Relaxed structures: ScIn3S6

In ScIn3S6, one S atom in 18 (site 2 of 2) was replaced by As, Se or Sb. All runs used one cell of 30 atoms, in which the atoms and the lattice relaxed.

As substituting for S (site 2 of 2) in ScIn3S6 (R3), 1 in 18, spin-polarized, relaxed in r2SCAN:
30
Lattice="-6.5613 0.0111 -0.0186 -3.2704 -5.7274 0.0062 0.0513 -0.0478 17.8171" pbc="T T T"
S -4.252 -3.649 1.182
S -1.279 -1.854 1.181
S -4.322 -0.171 1.16
In -6.583 -3.803 2.212
In -3.268 -1.891 2.948
S -5.592 -5.513 4.119
S -8.53 -3.77 4.124
S -5.542 -1.998 4.139
In -3.34 -5.671 5.274
Sc -6.494 -3.724 5.791
S -4.356 -4.1 7.127
S -7.442 -1.821 7.11
As -7.733 -5.693 7.28
In -3.213 -2.07 8.213
In -6.503 -0.097 9.011
S -2.271 -3.66 10.16
S -5.218 -1.998 10.196
S -2.237 -0.233 10.155
In -6.513 -3.872 11.271
Sc -3.239 -1.945 11.878
S -7.475 -5.613 13.093
S -4.5 -3.814 13.128
S -7.57 -2.135 13.112
In 0.027 -0.047 14.159
In -6.507 -3.843 14.884
S -5.201 -5.741 16.073
S -8.792 -4.043 16.06
S -5.547 -1.746 16.055
In -3.235 -1.945 17.128
Sc -3.224 -5.752 17.795

As substituting for S (site 2 of 2) in ScIn3S6 (R3), 1 in 18, spin-polarized, relaxed in PBEsol (doubtful):
30
Lattice="-6.469 0.0275 -0.0019 -3.2101 -5.7039 0.0001 0.0058 -0.0033 17.7595" pbc="T T T"
S -4.154 -3.635 1.161
S -1.24 -1.848 1.153
S -4.238 -0.173 1.163
In -6.462 -3.781 2.21
In -3.192 -1.873 2.931
S -5.482 -5.5 4.132
S -8.404 -3.753 4.09
S -5.463 -2.025 4.097
In -3.228 -5.688 5.283
Sc -6.415 -3.701 5.733
S -4.35 -4.113 7.138
S -7.294 -1.826 7.136
As -7.702 -5.616 7.257
In -3.23 -2.042 8.147
In -6.45 -0.007 9.079
S -2.302 -3.556 10.15
S -2.288 -0.198 10.113
S -5.159 -1.927 10.174
In -6.456 -3.802 11.223
Sc -3.234 -1.862 11.88
S -7.391 -5.52 13.055
S -4.473 -3.742 13.079
S -7.496 -2.07 13.079
In -0.022 -0.002 14.112
In -6.433 -3.76 14.85
S -5.135 -5.663 16.018
S -8.698 -3.98 16.015
S -5.511 -1.662 16.016
In -3.21 -1.899 17.061
Sc -3.193 -5.679 17.745

Se substituting for S (site 2 of 2) in ScIn3S6 (R3), 1 in 18, relaxed in r2SCAN:
30
Lattice="-6.5702 -0.0046 0.0091 -3.2891 -5.7142 0.018 -0.0243 -0.0417 17.7503" pbc="T T T"
S -4.249 -3.656 1.199
S -1.28 -1.853 1.188
S -4.317 -0.173 1.196
In -6.572 -3.8 2.261
In -3.274 -1.892 2.982
S -5.58 -2.065 4.131
S -5.597 -5.515 4.161
S -8.546 -3.78 4.164
In -3.303 -5.688 5.268
Sc -6.531 -3.734 5.861
S -4.352 -4.034 7.142
S -7.546 -1.793 7.134
Se -7.83 -5.683 7.155
In -3.259 -2.017 8.233
In -0.041 -0.068 8.953
S -2.351 -3.682 10.134
S -5.284 -1.959 10.122
S -2.313 -0.251 10.126
In -6.592 -3.856 11.225
Sc -3.321 -1.949 11.86
S -7.565 -5.616 13.069
S -4.595 -3.812 13.073
S -7.635 -2.137 13.069
In -0.026 -0.044 14.107
In -6.601 -3.85 14.859
S -5.285 -5.739 16.018
S -8.892 -4.047 16.024
S -5.624 -1.759 16.011
In -3.309 -1.939 17.098
Sc -3.312 -5.743 17.753

Se substituting for S (site 2 of 2) in ScIn3S6 (R3), 1 in 18, relaxed in PBEsol:
30
Lattice="-6.5437 -0.0038 0.0094 -3.2751 -5.6851 0.0173 -0.0251 -0.0392 17.6034" pbc="T T T"
Sc -3.274 -5.672 0.02
S -4.224 -3.632 1.185
S -1.284 -1.839 1.17
S -4.3 -0.187 1.176
In -6.546 -3.783 2.228
In -3.256 -1.882 2.964
S -5.586 -5.474 4.135
S -8.494 -3.757 4.136
S -5.559 -2.066 4.094
In -3.291 -5.659 5.213
Sc -6.5 -3.705 5.823
Se -7.808 -5.638 7.097
S -4.343 -4.032 7.087
S -7.502 -1.774 7.076
In -3.248 -2.007 8.148
In -0.042 -0.064 8.895
S -5.245 -1.943 10.04
S -2.312 -0.264 10.045
S -2.351 -3.648 10.06
In -6.565 -3.834 11.115
Sc -3.31 -1.935 11.779
S -7.527 -5.577 12.957
S -4.587 -3.785 12.958
S -7.609 -2.139 12.954
In -0.029 -0.045 13.976
In -6.573 -3.828 14.747
S -5.248 -5.706 15.893
S -8.858 -4.043 15.896
S -5.612 -1.734 15.887
In -3.295 -1.93 16.939

Sb substituting for S (site 2 of 2) in ScIn3S6 (R3), 1 in 18, relaxed in r2SCAN:
30
Lattice="-6.5101 0.0236 0.0045 -3.2335 -5.7791 0.0152 -0.0098 -0.0393 18.0461" pbc="T T T"
S -1.247 -1.855 1.144
S -4.199 -3.664 1.165
S -4.266 -0.144 1.161
In -6.517 -3.814 2.219
In -3.202 -1.876 2.924
S -8.468 -3.765 4.123
S -5.493 -1.998 4.085
S -5.519 -5.567 4.165
In -3.267 -5.724 5.32
Sc -6.404 -3.668 5.726
S -4.415 -4.23 7.219
S -7.307 -1.929 7.256
Sb -7.705 -5.757 7.434
In -3.162 -2.282 8.296
In -6.525 -0.101 9.358
S -2.321 -0.207 10.34
S -2.338 -3.657 10.386
S -5.242 -2.043 10.406
In -6.511 -3.888 11.516
Sc -3.289 -1.911 12.087
S -7.48 -5.623 13.311
S -7.58 -2.118 13.348
S -4.514 -3.818 13.36
In -0.053 -0.032 14.369
In -6.499 -3.827 15.117
S -5.211 -5.761 16.289
S -8.768 -4.042 16.295
S -5.554 -1.715 16.283
In -3.246 -1.945 17.342
Sc -3.235 -5.763 18.014

Sb substituting for S (site 2 of 2) in ScIn3S6 (R3), 1 in 18, relaxed in PBEsol:
30
Lattice="-6.4552 0.0286 0.0141 -3.2018 -5.7486 0.0186 -0.0364 -0.0352 17.9034" pbc="T T T"
S -1.228 -1.847 1.128
S -4.146 -3.642 1.158
S -4.22 -0.151 1.15
In -6.453 -3.796 2.211
In -3.161 -1.862 2.905
S -8.389 -3.744 4.109
S -5.446 -1.983 4.052
S -5.481 -5.526 4.156
In -3.232 -5.703 5.298
Sc -6.345 -3.628 5.682
S -4.413 -4.247 7.204
S -7.217 -1.907 7.225
Sb -7.622 -5.683 7.407
In -3.154 -2.274 8.216
In -6.503 -0.086 9.3
S -2.359 -0.218 10.244
S -2.359 -3.623 10.317
S -5.198 -2.022 10.308
In -6.477 -3.859 11.41
Sc -3.292 -1.884 12.011
S -7.428 -5.582 13.215
S -4.503 -3.786 13.25
S -7.541 -2.11 13.24
In -0.081 -0.032 14.242
In -6.464 -3.799 15.011
S -5.172 -5.724 16.169
S -8.724 -4.03 16.175
S -5.547 -1.685 16.167
In -3.24 -1.935 17.19
Sc -3.226 -5.726 17.893
